Relaxed structures: La2ZnTi3O10

Biaxial strain was applied to La2ZnTi3O10 in the (001) plane. Positive strain is tensile. Indices refer to the conventional cell of the ordered crystal (I-4m2). The atoms and the rest of the lattice relaxed, so that the only stress is the imposed one.

La2ZnTi3O10 (I-4m2), -0.5% biaxial strain in the (001) plane, relaxed in PBE (VASP):
{"group": "I-4m2", "cell": {"a": 3.822, "c": 27.61}, "sites": [["La", "4e", 0, 0, 0.4204], ["O", "4e", 0, 0, 0.071], ["O", "4e", 0, 0, 0.2213], ["O", "4f", 0, 0.5, 0.0009], ["O", "4f", 0, 0.5, 0.1415], ["O", "4f", 0, 0.5, 0.6385], ["Ti", "2a", 0, 0, 0], ["Ti", "4e", 0, 0, 0.156], ["Zn", "2c", 0, 0.5, 0.25]]}

La2ZnTi3O10 (I-4m2), +0.5% biaxial strain in the (001) plane, relaxed in PBE (VASP):
{"group": "I-4m2", "cell": {"a": 3.86, "c": 27.203}, "sites": [["La", "4e", 0, 0, 0.42], ["O", "4e", 0, 0, 0.0715], ["O", "4e", 0, 0, 0.222], ["O", "4f", 0, 0.5, 0.0008], ["O", "4f", 0, 0.5, 0.1421], ["O", "4f", 0, 0.5, 0.6388], ["Ti", "2a", 0, 0, 0], ["Ti", "4e", 0, 0, 0.1558], ["Zn", "2c", 0, 0.5, 0.25]]}

La2ZnTi3O10 (I-4m2), +1% biaxial strain in the (001) plane, relaxed in PBE (VASP):
{"group": "I-4m2", "cell": {"a": 3.879, "c": 27.008}, "sites": [["La", "4e", 0, 0, 0.4198], ["O", "4e", 0, 0, 0.0718], ["O", "4e", 0, 0, 0.2224], ["O", "4f", 0, 0.5, 0.0008], ["O", "4f", 0, 0.5, 0.1424], ["O", "4f", 0, 0.5, 0.6389], ["Ti", "2a", 0, 0, 0], ["Ti", "4e", 0, 0, 0.1558], ["Zn", "2c", 0, 0.5, 0.25]]}

La2ZnTi3O10 (I-4m2), +1% biaxial strain in the (001) plane, other dimensions held, relaxed in PBE (VASP):
{"group": "I-4m2", "cell": {"a": 3.879, "c": 27.404}, "sites": [["La", "4e", 0, 0, 0.4203], ["O", "4e", 0, 0, 0.0712], ["O", "4e", 0, 0, 0.221], ["O", "4f", 0, 0.5, 0.0008], ["O", "4f", 0, 0.5, 0.1415], ["O", "4f", 0, 0.5, 0.6381], ["Ti", "2a", 0, 0, 0], ["Ti", "4e", 0, 0, 0.1551], ["Zn", "2c", 0, 0.5, 0.25]]}
